Relaxed structures: Fe2Co3Ge

A uniaxial stress strained Fe2Co3Ge along [0001]. Positive strain is tensile. Indices refer to the conventional cell of the ordered crystal (P-3m1). The atoms and the rest of the lattice relaxed, so that the only stress is the imposed one.

Fe2Co3Ge (P-3m1), spin-polarized, relaxed in r2SCAN+rVV10:
{"group": "P-3m1", "cell": {"a": 4.015, "c": 4.936}, "sites": [["Co", "1a", 0, 0, 0], ["Co", "2d", "1/3", "2/3", 0.6729], ["Fe", "2d", "1/3", "2/3", 0.1688], ["Ge", "1b", 0, 0, 0.5]]}

Fe2Co3Ge (P-3m1), spin-polarized, relaxed in HSE06:
{"group": "P-3m1", "cell": {"a": 4.048, "c": 4.971}, "sites": [["Co", "1a", 0, 0, 0], ["Co", "2d", "1/3", "2/3", 0.6722], ["Fe", "2d", "1/3", "2/3", 0.1699], ["Ge", "1b", 0, 0, 0.5]]}

Fe2Co3Ge (P-3m1), -1% uniaxial strain along [0001], spin-polarized, relaxed in r2SCAN:
{"group": "P-3m1", "cell": {"a": 4.036, "c": 4.902}, "sites": [["Co", "1a", 0, 0, 0], ["Co", "2d", "1/3", "2/3", 0.6729], ["Fe", "2d", "1/3", "2/3", 0.169], ["Ge", "1b", 0, 0, 0.5]]}

Fe2Co3Ge (P-3m1), -1% uniaxial strain along [0001], spin-polarized, relaxed in PBEsol:
{"group": "P-3m1", "cell": {"a": 3.983, "c": 4.855}, "sites": [["Co", "1a", 0, 0, 0], ["Co", "2d", "1/3", "2/3", 0.666], ["Fe", "2d", "1/3", "2/3", 0.1609], ["Ge", "1b", 0, 0, 0.5]]}

Fe2Co3Ge (P-3m1), -1% uniaxial strain along [0001], spin-polarized, relaxed in r2SCAN+rVV10:
{"group": "P-3m1", "cell": {"a": 4.024, "c": 4.885}, "sites": [["Co", "1a", 0, 0, 0], ["Co", "2d", "1/3", "2/3", 0.6728], ["Fe", "2d", "1/3", "2/3", 0.169], ["Ge", "1b", 0, 0, 0.5]]}

Fe2Co3Ge (P-3m1), -1% uniaxial strain along [0001], spin-polarized, relaxed in HSE06:
{"group": "P-3m1", "cell": {"a": 4.055, "c": 4.921}, "sites": [["Co", "1a", 0, 0, 0], ["Co", "2d", "1/3", "2/3", 0.6722], ["Fe", "2d", "1/3", "2/3", 0.1701], ["Ge", "1b", 0, 0, 0.5]]}

Fe2Co3Ge (P-3m1), -2% uniaxial strain along [0001], spin-polarized, relaxed in r2SCAN:
{"group": "P-3m1", "cell": {"a": 4.045, "c": 4.853}, "sites": [["Co", "1a", 0, 0, 0], ["Co", "2d", "1/3", "2/3", 0.6729], ["Fe", "2d", "1/3", "2/3", 0.1692], ["Ge", "1b", 0, 0, 0.5]]}

Fe2Co3Ge (P-3m1), -2% uniaxial strain along [0001], spin-polarized, relaxed in PBEsol:
{"group": "P-3m1", "cell": {"a": 3.992, "c": 4.806}, "sites": [["Co", "1a", 0, 0, 0], ["Co", "2d", "1/3", "2/3", 0.6659], ["Fe", "2d", "1/3", "2/3", 0.1612], ["Ge", "1b", 0, 0, 0.5]]}

Fe2Co3Ge (P-3m1), -2% uniaxial strain along [0001], spin-polarized, relaxed in r2SCAN+rVV10:
{"group": "P-3m1", "cell": {"a": 4.032, "c": 4.836}, "sites": [["Co", "1a", 0, 0, 0], ["Co", "2d", "1/3", "2/3", 0.6727], ["Fe", "2d", "1/3", "2/3", 0.1691], ["Ge", "1b", 0, 0, 0.5]]}

Fe2Co3Ge (P-3m1), -2% uniaxial strain along [0001], spin-polarized, relaxed in HSE06:
{"group": "P-3m1", "cell": {"a": 4.063, "c": 4.872}, "sites": [["Co", "1a", 0, 0, 0], ["Co", "2d", "1/3", "2/3", 0.6722], ["Fe", "2d", "1/3", "2/3", 0.1703], ["Ge", "1b", 0, 0, 0.5]]}

Fe2Co3Ge (P-3m1), -3% uniaxial strain along [0001], spin-polarized, relaxed in r2SCAN:
{"group": "P-3m1", "cell": {"a": 4.054, "c": 4.803}, "sites": [["Co", "1a", 0, 0, 0], ["Co", "2d", "1/3", "2/3", 0.6728], ["Fe", "2d", "1/3", "2/3", 0.1693], ["Ge", "1b", 0, 0, 0.5]]}

Fe2Co3Ge (P-3m1), -3% uniaxial strain along [0001], spin-polarized, relaxed in PBEsol:
{"group": "P-3m1", "cell": {"a": 4.002, "c": 4.757}, "sites": [["Co", "1a", 0, 0, 0], ["Co", "2d", "1/3", "2/3", 0.6654], ["Fe", "2d", "1/3", "2/3", 0.1612], ["Ge", "1b", 0, 0, 0.5]]}

Fe2Co3Ge (P-3m1), -3% uniaxial strain along [0001], spin-polarized, relaxed in r2SCAN+rVV10:
{"group": "P-3m1", "cell": {"a": 4.041, "c": 4.787}, "sites": [["Co", "1a", 0, 0, 0], ["Co", "2d", "1/3", "2/3", 0.6726], ["Fe", "2d", "1/3", "2/3", 0.1693], ["Ge", "1b", 0, 0, 0.5]]}

Fe2Co3Ge (P-3m1), -3% uniaxial strain along [0001], spin-polarized, relaxed in HSE06:
{"group": "P-3m1", "cell": {"a": 4.071, "c": 4.822}, "sites": [["Co", "1a", 0, 0, 0], ["Co", "2d", "1/3", "2/3", 0.6722], ["Fe", "2d", "1/3", "2/3", 0.1705], ["Ge", "1b", 0, 0, 0.5]]}

Fe2Co3Ge (P-3m1), -3% uniaxial strain along [0001], other dimensions held, spin-polarized, relaxed in r2SCAN:
{"group": "P-3m1", "cell": {"a": 4.028, "c": 4.803}, "sites": [["Co", "1a", 0, 0, 0], ["Co", "2d", "1/3", "2/3", 0.6727], ["Fe", "2d", "1/3", "2/3", 0.1693], ["Ge", "1b", 0, 0, 0.5]]}

Fe2Co3Ge (P-3m1), -3% uniaxial strain along [0001], other dimensions held, spin-polarized, relaxed in PBEsol:
{"group": "P-3m1", "cell": {"a": 3.973, "c": 4.757}, "sites": [["Co", "1a", 0, 0, 0], ["Co", "2d", "1/3", "2/3", 0.6648], ["Fe", "2d", "1/3", "2/3", 0.1604], ["Ge", "1b", 0, 0, 0.5]]}

Fe2Co3Ge (P-3m1), -3% uniaxial strain along [0001], other dimensions held, spin-polarized, relaxed in r2SCAN+rVV10:
{"group": "P-3m1", "cell": {"a": 4.015, "c": 4.787}, "sites": [["Co", "1a", 0, 0, 0], ["Co", "2d", "1/3", "2/3", 0.6725], ["Fe", "2d", "1/3", "2/3", 0.1692], ["Ge", "1b", 0, 0, 0.5]]}

Fe2Co3Ge (P-3m1), -3% uniaxial strain along [0001], other dimensions held, spin-polarized, relaxed in HSE06:
{"group": "P-3m1", "cell": {"a": 4.048, "c": 4.822}, "sites": [["Co", "1a", 0, 0, 0], ["Co", "2d", "1/3", "2/3", 0.6722], ["Fe", "2d", "1/3", "2/3", 0.1705], ["Ge", "1b", 0, 0, 0.5]]}
